Computed properties of Ga3AlP3N (Amm2)

This crystal was built from Ga3AlP3As (Amm2; itself made from GaP by substitution) by replacing As by N.

How was it computed?
Structure relaxed by r2SCAN in our DFT code. Also run on that structure: the hybrid HSE06 (VASP). Relaxed separately: PBEsol (our DFT code).

Computing times, on virtual CPUs of a shared AMD EPYC server
Method | k-points | One run
r2SCAN (our DFT code) | 7×4×4 | 35 s on 1 CPU
PBEsol (our DFT code) | 7×4×4 | 18 s on 1 CPU
r2SCAN+D3(BJ) (our DFT code) | 7×4×4 | 19 s on 1 CPU
TASK (VASP) | 7×4×4 | not given
HSE06 (VASP) | 4×3×3 | not given
One run is the wall time to compute the 8-atom cell from scratch, at fixed geometry with those k-points, plus any analysis of its bands, orbitals and charges, which differs between methods.

The formation energy's elemental references include orthorhombic P.

Where are the atoms?
data_Ga3AlP3N
_symmetry_space_group_name_H-M 'Amm2'
_symmetry_Int_Tables_number 38
_cell_length_a 3.654
_cell_length_b 7.403
_cell_length_c 10.432
_cell_angle_alpha 90
_cell_angle_beta 90
_cell_angle_gamma 90
loop_
_atom_site_label
_atom_site_fract_x
_atom_site_fract_y
_atom_site_fract_z
Al1 0 0 0.4728
P1 0 0.2543 0.125
P2 0.5 0 0.8741
Ga1 0 0 0.0037
Ga2 0.5 0.226 0.2612
N1 0.5 0 0.3771

What is known of its stability?
At 0 K, r2SCAN finds no imaginary vibration at the zone centre.

What does the calculation predict?
Property | Method and value
Band gap (eV) | r2SCAN gives 0.00, HSE06 gives 0.23, PBEsol gives 0.00
Formation energy (eV/atom) | r2SCAN gives −0.487, PBEsol gives −0.387
Volume per atom (Å³) | r2SCAN gives 17.64, PBEsol gives 17.53
Bulk modulus (GPa) | PBEsol gives 98

It has no band gap in r2SCAN. The tight-binding model GFN1-xTB disagrees on the volume per atom, giving 19.92 Å³.